Relaxed structures: Pd2CuSn

In Pd2CuSn, a fraction x of the Pd atoms was replaced by Ni. Every composition used one cell of 16 atoms with 8 of these sites, and the atoms and the lattice relaxed.

Pd2CuSn (Pmmm), relaxed in HSEsol+SOC:
{"group": "Pmmm", "cell": {"a": 3.922, "b": 7.736, "c": 7.9}, "sites": [["Cu", "1a", 0, 0, 0], ["Cu", "1g", 0, 0.5, 0.5], ["Cu", "2p", 0.5, 0.2455, 0.5], ["Pd", "1c", 0, 0, 0.5], ["Pd", "1e", 0, 0.5, 0], ["Pd", "2o", 0.5, 0.2469, 0], ["Pd", "2s", 0.5, 0, 0.2531], ["Pd", "2t", 0.5, 0.5, 0.2712], ["Sn", "4u", 0, 0.2495, 0.2468]]}

NiPd3Cu2Sn2 (Pmmm), relaxed in PBEsol:
{"group": "Pmmm", "cell": {"a": 3.926, "b": 7.693, "c": 7.709}, "sites": [["Cu", "1a", 0, 0, 0], ["Cu", "1g", 0, 0.5, 0.5], ["Cu", "2t", 0.5, 0.5, 0.2424], ["Ni", "1c", 0, 0, 0.5], ["Ni", "1e", 0, 0.5, 0], ["Pd", "2o", 0.5, 0.2605, 0], ["Pd", "2p", 0.5, 0.2671, 0.5], ["Pd", "2s", 0.5, 0, 0.2545], ["Sn", "4u", 0, 0.2498, 0.2494]]}

NiPd3Cu2Sn2 (Pmmm), relaxed in r2SCAN+rVV10:
{"group": "Pmmm", "cell": {"a": 3.928, "b": 7.714, "c": 7.717}, "sites": [["Cu", "1a", 0, 0, 0], ["Cu", "1g", 0, 0.5, 0.5], ["Cu", "2t", 0.5, 0.5, 0.2425], ["Ni", "1c", 0, 0, 0.5], ["Ni", "1e", 0, 0.5, 0], ["Pd", "2o", 0.5, 0.2609, 0], ["Pd", "2p", 0.5, 0.2674, 0.5], ["Pd", "2s", 0.5, 0, 0.2543], ["Sn", "4u", 0, 0.2499, 0.2494]]}

NiPd3Cu2Sn2 (Pmmm), relaxed in HSE06:
{"group": "Pmmm", "cell": {"a": 3.968, "b": 7.657, "c": 7.844}, "sites": [["Cu", "1a", 0, 0, 0], ["Cu", "1g", 0, 0.5, 0.5], ["Cu", "2p", 0.5, 0.2422, 0.5], ["Ni", "1c", 0, 0, 0.5], ["Ni", "1e", 0, 0.5, 0], ["Pd", "2o", 0.5, 0.2546, 0], ["Pd", "2s", 0.5, 0, 0.2609], ["Pd", "2t", 0.5, 0.5, 0.2677], ["Sn", "4u", 0, 0.2493, 0.2469]]}

NiPd3Cu2Sn2 (Pmmm), relaxed in HSEsol+SOC:
{"group": "Pmmm", "cell": {"a": 3.927, "b": 7.596, "c": 7.724}, "sites": [["Cu", "1a", 0, 0, 0], ["Cu", "1g", 0, 0.5, 0.5], ["Cu", "2p", 0.5, 0.2416, 0.5], ["Ni", "1c", 0, 0, 0.5], ["Ni", "1e", 0, 0.5, 0], ["Pd", "2o", 0.5, 0.2554, 0], ["Pd", "2s", 0.5, 0, 0.2601], ["Pd", "2t", 0.5, 0.5, 0.2684], ["Sn", "4u", 0, 0.2493, 0.2478]]}

Ni5Pd3Cu4Sn4 (Pmmm), relaxed in PBEsol:
{"group": "Pmmm", "cell": {"a": 3.764, "b": 7.591, "c": 7.683}, "sites": [["Cu", "1a", 0, 0, 0], ["Cu", "1g", 0, 0.5, 0.5], ["Cu", "2t", 0.5, 0.5, 0.2552], ["Ni", "1e", 0, 0.5, 0], ["Ni", "2p", 0.5, 0.2589, 0.5], ["Ni", "2s", 0.5, 0, 0.2527], ["Pd", "1c", 0, 0, 0.5], ["Pd", "2o", 0.5, 0.252, 0], ["Sn", "4u", 0, 0.2477, 0.2536]]}

Ni5Pd3Cu4Sn4 (Pmmm), relaxed in r2SCAN+rVV10:
{"group": "Pmmm", "cell": {"a": 3.764, "b": 7.603, "c": 7.686}, "sites": [["Cu", "1a", 0, 0, 0], ["Cu", "1g", 0, 0.5, 0.5], ["Cu", "2t", 0.5, 0.5, 0.256], ["Ni", "1e", 0, 0.5, 0], ["Ni", "2p", 0.5, 0.259, 0.5], ["Ni", "2s", 0.5, 0, 0.2525], ["Pd", "1c", 0, 0, 0.5], ["Pd", "2o", 0.5, 0.2523, 0], ["Sn", "4u", 0, 0.2478, 0.2538]]}

Ni5Pd3Cu4Sn4 (Pmmm), relaxed in HSE06:
{"group": "Pmmm", "cell": {"a": 3.748, "b": 7.713, "c": 7.752}, "sites": [["Cu", "1a", 0, 0, 0], ["Cu", "1g", 0, 0.5, 0.5], ["Cu", "2t", 0.5, 0.5, 0.2536], ["Ni", "1e", 0, 0.5, 0], ["Ni", "2p", 0.5, 0.2585, 0.5], ["Ni", "2s", 0.5, 0, 0.2516], ["Pd", "1c", 0, 0, 0.5], ["Pd", "2o", 0.5, 0.2525, 0], ["Sn", "4u", 0, 0.2448, 0.2543]]}

Ni5Pd3Cu4Sn4 (Pmmm), relaxed in HSEsol+SOC:
{"group": "Pmmm", "cell": {"a": 3.71, "b": 7.613, "c": 7.671}, "sites": [["Cu", "1a", 0, 0, 0], ["Cu", "1g", 0, 0.5, 0.5], ["Cu", "2t", 0.5, 0.5, 0.2538], ["Ni", "1e", 0, 0.5, 0], ["Ni", "2p", 0.5, 0.2589, 0.5], ["Ni", "2s", 0.5, 0, 0.2515], ["Pd", "1c", 0, 0, 0.5], ["Pd", "2o", 0.5, 0.2524, 0], ["Sn", "4u", 0, 0.2454, 0.2543]]}

Ni7PdCu4Sn4 (Pmmm), relaxed in PBEsol:
{"group": "Pmmm", "cell": {"a": 3.676, "b": 7.5, "c": 7.62}, "sites": [["Cu", "1a", 0, 0, 0], ["Cu", "1g", 0, 0.5, 0.5], ["Cu", "2p", 0.5, 0.244, 0.5], ["Ni", "1c", 0, 0, 0.5], ["Ni", "2o", 0.5, 0.2393, 0], ["Ni", "2s", 0.5, 0, 0.2543], ["Ni", "2t", 0.5, 0.5, 0.2601], ["Pd", "1e", 0, 0.5, 0], ["Sn", "4u", 0, 0.2458, 0.248]]}

Ni7PdCu4Sn4 (Pmmm), relaxed in r2SCAN+rVV10:
{"group": "Pmmm", "cell": {"a": 3.675, "b": 7.497, "c": 7.627}, "sites": [["Cu", "1a", 0, 0, 0], ["Cu", "1g", 0, 0.5, 0.5], ["Cu", "2p", 0.5, 0.2441, 0.5], ["Ni", "1c", 0, 0, 0.5], ["Ni", "2o", 0.5, 0.2388, 0], ["Ni", "2s", 0.5, 0, 0.2543], ["Ni", "2t", 0.5, 0.5, 0.2604], ["Pd", "1e", 0, 0.5, 0], ["Sn", "4u", 0, 0.2457, 0.2481]]}

Ni7PdCu4Sn4 (Pmmm), relaxed in HSE06:
{"group": "Pmmm", "cell": {"a": 3.681, "b": 7.519, "c": 7.73}, "sites": [["Cu", "1a", 0, 0, 0], ["Cu", "1g", 0, 0.5, 0.5], ["Cu", "2p", 0.5, 0.2438, 0.5], ["Ni", "1c", 0, 0, 0.5], ["Ni", "2o", 0.5, 0.2396, 0], ["Ni", "2s", 0.5, 0, 0.2548], ["Ni", "2t", 0.5, 0.5, 0.2592], ["Pd", "1e", 0, 0.5, 0], ["Sn", "4u", 0, 0.2454, 0.2459]]}

Ni7PdCu4Sn4 (Pmmm), relaxed in HSEsol+SOC:
{"group": "Pmmm", "cell": {"a": 3.639, "b": 7.448, "c": 7.632}, "sites": [["Cu", "1a", 0, 0, 0], ["Cu", "1g", 0, 0.5, 0.5], ["Cu", "2p", 0.5, 0.2439, 0.5], ["Ni", "1c", 0, 0, 0.5], ["Ni", "2o", 0.5, 0.2399, 0], ["Ni", "2s", 0.5, 0, 0.2546], ["Ni", "2t", 0.5, 0.5, 0.2592], ["Pd", "1e", 0, 0.5, 0], ["Sn", "4u", 0, 0.2453, 0.2464]]}

Ni2CuSn (Pmmm), relaxed in PBEsol:
{"group": "Pmmm", "cell": {"a": 3.687, "b": 7.391, "c": 7.536}, "sites": [["Cu", "1a", 0, 0, 0], ["Cu", "1g", 0, 0.5, 0.5], ["Cu", "2p", 0.5, 0.2456, 0.5], ["Ni", "1c", 0, 0, 0.5], ["Ni", "1e", 0, 0.5, 0], ["Ni", "2o", 0.5, 0.2529, 0], ["Ni", "2s", 0.5, 0, 0.2514], ["Ni", "2t", 0.5, 0.5, 0.2486], ["Sn", "4u", 0, 0.2498, 0.2443]]}

Ni2CuSn (Pmmm), relaxed in r2SCAN+rVV10:
{"group": "Pmmm", "cell": {"a": 3.683, "b": 7.388, "c": 7.539}, "sites": [["Cu", "1a", 0, 0, 0], ["Cu", "1g", 0, 0.5, 0.5], ["Cu", "2p", 0.5, 0.2457, 0.5], ["Ni", "1c", 0, 0, 0.5], ["Ni", "1e", 0, 0.5, 0], ["Ni", "2o", 0.5, 0.253, 0], ["Ni", "2s", 0.5, 0, 0.2514], ["Ni", "2t", 0.5, 0.5, 0.2484], ["Sn", "4u", 0, 0.2497, 0.2443]]}

Ni2CuSn (Pmmm), relaxed in HSE06:
{"group": "Pmmm", "cell": {"a": 3.694, "b": 7.394, "c": 7.65}, "sites": [["Cu", "1a", 0, 0, 0], ["Cu", "1g", 0, 0.5, 0.5], ["Cu", "2p", 0.5, 0.2451, 0.5], ["Ni", "1c", 0, 0, 0.5], ["Ni", "1e", 0, 0.5, 0], ["Ni", "2o", 0.5, 0.2532, 0], ["Ni", "2s", 0.5, 0, 0.2513], ["Ni", "2t", 0.5, 0.5, 0.2481], ["Sn", "4u", 0, 0.2497, 0.2421]]}

Ni2CuSn (Pmmm), relaxed in HSEsol+SOC:
{"group": "Pmmm", "cell": {"a": 3.654, "b": 7.321, "c": 7.55}, "sites": [["Cu", "1a", 0, 0, 0], ["Cu", "1g", 0, 0.5, 0.5], ["Cu", "2p", 0.5, 0.2452, 0.5], ["Ni", "1c", 0, 0, 0.5], ["Ni", "1e", 0, 0.5, 0], ["Ni", "2o", 0.5, 0.2532, 0], ["Ni", "2s", 0.5, 0, 0.2513], ["Ni", "2t", 0.5, 0.5, 0.2485], ["Sn", "4u", 0, 0.2497, 0.2425]]}
